Relaxed structures: ZrTa4

In ZrTa4, one Ta atom in 20 was replaced by Sc or Nb. All runs used one cell of 25 atoms, in which the atoms and the lattice relaxed.

ZrTa4 (I4/m), relaxed in HSE06:
{"group": "I4/m", "cell": {"a": 7.562, "c": 3.333}, "sites": [["Ta", "8h", 0.1092, 0.6857, 0.5], ["Zr", "2a", 0, 0, 0]]}

Sc substituting for Ta in ZrTa4 (I4/m), 1 in 20, relaxed in r2SCAN:
25
Lattice="-0.0154 7.5723 0 7.5591 -0.0154 0 -3.7872 3.7939 -8.3703" pbc="T T T"
Zr -0.006 7.601 -6.701
Ta 2.948 9.006 -6.707
Ta 1.464 4.59 -6.641
Ta 4.479 6.207 -6.644
Ta -1.404 10.44 -6.629
Ta -0.833 5.2 -5.055
Ta 0.824 2.36 -4.992
Zr 3.802 3.767 -5.029
Ta 2.337 6.774 -5.017
Ta 5.186 8.362 -4.995
Ta -1.435 2.995 -3.354
Ta 1.414 4.583 -3.375
Ta 4.596 6.138 -3.378
Zr 0.015 7.561 -3.341
Ta 2.938 8.978 -3.316
Ta 5.252 0.796 -1.729
Ta 0.707 2.428 -1.726
Zr 3.781 3.807 -1.67
Ta 6.735 5.212 -1.663
Ta 2.383 6.646 -1.742
Sc 2.93 1.405 0
Ta 6.136 2.976 0
Ta 1.395 4.618 0
Ta 4.569 6.156 0
Zr 7.541 7.555 0

Sc substituting for Ta in ZrTa4 (I4/m), 1 in 20, relaxed in PBEsol:
25
Lattice="-0.0158 7.5061 0 7.4784 -0.0159 0 -3.7471 3.761 -8.2945" pbc="T T T"
Ta 1.457 4.54 -6.598
Ta 4.427 6.135 -6.59
Zr -0.008 7.531 -6.641
Ta 2.93 8.941 -6.641
Ta -1.408 10.366 -6.577
Ta 0.802 2.33 -4.955
Zr 3.757 3.736 -4.979
Ta -0.811 5.165 -5.007
Ta 2.302 6.72 -4.974
Ta 5.14 8.28 -4.952
Ta -1.43 2.975 -3.321
Ta 1.409 4.535 -3.343
Ta 4.533 6.075 -3.34
Zr 0.01 7.497 -3.315
Ta 2.92 8.911 -3.288
Ta 5.204 0.779 -1.696
Ta 0.695 2.39 -1.705
Zr 3.739 3.77 -1.654
Ta 6.677 5.18 -1.654
Ta 2.339 6.605 -1.717
Zr 0.011 0.004 0
Sc 2.9 1.398 0
Ta 6.061 2.958 0
Ta 1.391 4.565 0
Ta 4.513 6.091 0

Sc substituting for Ta in ZrTa4 (I4/m), 1 in 20, relaxed in HSE06:
25
Lattice="-0.0107 7.5906 0 7.5818 -0.0108 0 -3.7962 3.8007 -8.3842" pbc="T T T"
Ta 4.488 6.251 -6.65
Zr 0.005 7.625 -6.712
Ta 2.95 9.018 -6.73
Ta 1.471 4.613 -6.622
Ta -1.373 10.426 -6.621
Ta -0.856 5.199 -5.094
Ta 0.85 2.372 -4.98
Zr 3.818 3.774 -5.04
Ta 2.351 6.793 -5.022
Ta 5.192 8.394 -4.993
Ta -1.434 3.003 -3.362
Ta 1.406 4.604 -3.391
Ta 4.635 6.162 -3.405
Zr 0.022 7.575 -3.344
Ta 2.93 8.989 -3.29
Ta 5.267 0.812 -1.762
Ta 2.423 6.625 -1.763
Ta 0.702 2.461 -1.734
Zr 3.801 3.824 -1.672
Ta 6.746 5.218 -1.655
Sc 2.943 1.39 0
Ta 6.165 2.989 0
Ta 1.395 4.659 0
Ta 4.598 6.181 0
Zr 7.548 7.575 0

Nb substituting for Ta in ZrTa4 (I4/m), 1 in 20, relaxed in r2SCAN:
25
Lattice="0.001 7.543 0 7.5461 0.001 0 -3.7726 3.771 -8.3359" pbc="T T T"
Ta 1.401 4.586 -6.675
Ta -2.946 6.13 -6.668
Zr -0.002 7.531 -6.669
Ta 2.961 8.951 -6.664
Ta -1.408 10.521 -6.676
Ta 0.801 2.36 -5.01
Zr 3.776 3.776 -5.009
Ta -0.813 5.182 -4.974
Ta 2.36 6.723 -5
Ta 5.191 8.352 -5.01
Ta 2.96 8.954 -3.361
Ta -1.414 2.951 -3.336
Ta 1.417 4.58 -3.326
Ta 4.575 6.132 -3.326
Zr 0.003 7.547 -3.327
Ta 5.174 0.815 -1.661
Ta 0.826 2.359 -1.668
Zr 3.771 3.76 -1.667
Ta 6.733 5.18 -1.672
Ta 2.365 6.75 -1.659
Nb 2.974 1.43 0
Ta 6.151 2.964 0
Ta 1.414 4.602 0
Ta 4.593 6.109 0
Zr 7.524 7.537 0

Nb substituting for Ta in ZrTa4 (I4/m), 1 in 20, relaxed in PBEsol:
25
Lattice="0.0008 7.4677 0 7.4709 0.0008 0 -3.7351 3.7334 -8.2727" pbc="T T T"
Ta 1.4 4.528 -6.623
Ta -2.928 6.057 -6.619
Zr -0.002 7.457 -6.619
Ta 2.941 8.874 -6.615
Ta -1.405 10.425 -6.625
Ta 0.786 2.324 -4.971
Zr 3.737 3.738 -4.97
Ta 2.327 6.667 -4.964
Ta 5.149 8.261 -4.97
Ta -0.794 5.141 -4.94
Ta -1.409 2.933 -3.308
Ta 1.413 4.527 -3.303
Ta 4.521 6.059 -3.301
Zr 0.002 7.471 -3.303
Ta 2.942 8.875 -3.333
Ta 0.807 2.324 -1.654
Zr 3.733 3.723 -1.654
Ta 6.676 5.141 -1.658
Ta 5.135 0.795 -1.65
Ta 2.33 6.691 -1.648
Nb 2.951 1.424 0
Ta 6.078 2.944 0
Ta 1.409 4.545 0
Ta 4.533 6.038 0
Zr 7.453 7.463 0

Nb substituting for Ta in ZrTa4 (I4/m), 1 in 20, relaxed in HSE06:
25
Lattice="0.0007 7.5538 0 7.5628 0.0007 0 -3.7811 3.7765 -8.3361" pbc="T T T"
Ta 1.386 4.607 -6.682
Ta -2.932 6.147 -6.668
Zr -0.002 7.538 -6.67
Ta 2.957 8.951 -6.662
Ta -1.402 10.535 -6.68
Ta 0.807 2.374 -5.011
Zr 3.785 3.784 -5.011
Ta -0.831 5.177 -4.969
Ta 2.373 6.715 -4.998
Ta 5.193 8.374 -5.015
Ta 2.951 8.954 -3.367
Ta -1.409 2.938 -3.338
Ta 1.411 4.596 -3.321
Ta 4.589 6.152 -3.325
Zr 0.004 7.56 -3.325
Ta 5.167 0.831 -1.654
Ta 0.849 2.371 -1.668
Zr 3.779 3.761 -1.666
Ta 6.738 5.174 -1.674
Ta 2.379 6.758 -1.656
Nb 2.98 1.426 0
Ta 6.179 2.956 0
Ta 1.409 4.623 0
Ta 4.622 6.125 0
Zr 7.532 7.547 0
